Relaxed structures: HfZr2MoC4

Films of HfZr2MoC4 with (010) faces were cut to different thicknesses. Each has the bulk's composition, and bare surfaces. Indices refer to the conventional cell of the ordered crystal (Cm). The in-plane lattice was held at the bulk's, and all atoms relaxed.

The (010) surface of HfZr2MoC4 (Cm), 4.9 Å film, relaxed in PBE (Quantum ESPRESSO):
24
Lattice="5.6204 -0.0008 0 -1.8793 10.6242 0 0 0 16.2483" pbc="T T F"
C 1.291 6.855 6.413
C -1.068 9.17 6.456
C 4.564 1.394 6.595
Zr 0.947 2.664 6.58
C 2.772 3.975 6.597
Zr 4.489 5.232 6.569
Hf 0.965 10.59 6.602
Mo 2.859 8.002 6.802
Zr 0.031 0.012 8.124
C 1.933 1.325 8.124
Mo 3.798 2.527 8.124
C -0.08 3.955 8.124
Hf 1.796 5.325 8.124
C 3.743 6.621 8.124
Zr 0.026 7.94 8.124
C 1.879 9.321 8.124
Mo 2.859 8.002 9.447
Hf 0.965 10.59 9.646
C 4.564 1.394 9.653
Zr 0.947 2.664 9.668
C 2.772 3.975 9.651
Zr 4.489 5.232 9.679
C 1.291 6.855 9.835
C -1.068 9.17 9.792

The (010) surface of HfZr2MoC4 (Cm), 6.5 Å film, relaxed in PBE (Quantum ESPRESSO):
32
Lattice="5.6204 -0.0008 0 -1.8793 10.6242 0 0 0 17.8724" pbc="T T F"
Zr 0.96 2.646 6.516
C 1.203 6.844 6.546
C -1.178 9.097 6.54
C 4.591 1.358 6.552
C 2.864 3.956 6.576
Zr 4.606 5.33 6.576
Hf 0.971 10.601 6.595
Mo 2.807 7.976 6.999
Mo 3.766 2.649 7.868
C 1.914 1.337 7.976
C -0.024 3.967 7.954
Zr 0.004 0.015 8.064
Hf 1.856 5.303 8.065
C 3.757 6.605 8.148
Zr -0.003 7.963 8.135
C 1.835 9.341 8.133
C 4.697 1.293 9.724
Zr 0.937 2.651 9.738
C 2.775 4.029 9.739
Zr -0.936 5.327 9.809
Hf 0.916 10.615 9.808
C 0.974 6.649 9.897
C -0.964 9.279 9.918
Mo 2.827 7.961 10.005
Mo 3.747 2.663 10.874
Zr 5.545 0.018 11.296
C 2.142 1.532 11.326
C -0.239 3.785 11.332
Hf 1.911 5.289 11.277
C 3.652 6.67 11.32
C 1.924 9.268 11.296
Zr 0.021 7.958 11.357

The (010) surface of HfZr2MoC4 (Cm), 8.1 Å film, relaxed in PBE (Quantum ESPRESSO):
40
Lattice="5.6204 -0.0008 0 -1.8793 10.6242 0 0 0 19.4965" pbc="T T F"
C 1.236 6.839 6.458
C -1.16 9.139 6.473
C 4.578 1.376 6.588
Zr 0.964 2.656 6.557
C 2.85 3.949 6.605
Zr 4.566 5.314 6.581
Hf 0.988 10.57 6.619
Mo 2.816 7.98 6.903
Mo 3.771 2.624 7.902
C 1.927 1.333 8.012
C -0.04 3.966 7.995
Zr 0.022 0.016 8.105
Hf 1.843 5.3 8.106
C 3.719 6.647 8.133
Zr 0.002 7.954 8.108
C 1.88 9.295 8.144
Hf 2.817 0.042 9.748
C 4.649 1.372 9.748
Zr 0.927 2.663 9.748
C 2.786 3.995 9.748
Zr 4.653 5.263 9.748
C 0.962 6.659 9.748
Mo 2.813 7.979 9.748
C -0.959 9.267 9.748
Zr 0.022 0.016 11.392
Hf 1.843 5.3 11.39
C 3.719 6.647 11.363
Zr 0.002 7.954 11.388
C 1.88 9.295 11.352
C 1.927 1.333 11.485
C -0.04 3.966 11.501
Mo 3.771 2.624 11.594
Mo 2.816 7.98 12.594
C 4.578 1.376 12.908
Zr 0.964 2.656 12.94
C 2.85 3.949 12.892
Zr 4.566 5.314 12.915
Hf 0.988 10.57 12.877
C 1.236 6.839 13.038
C -1.16 9.139 13.024
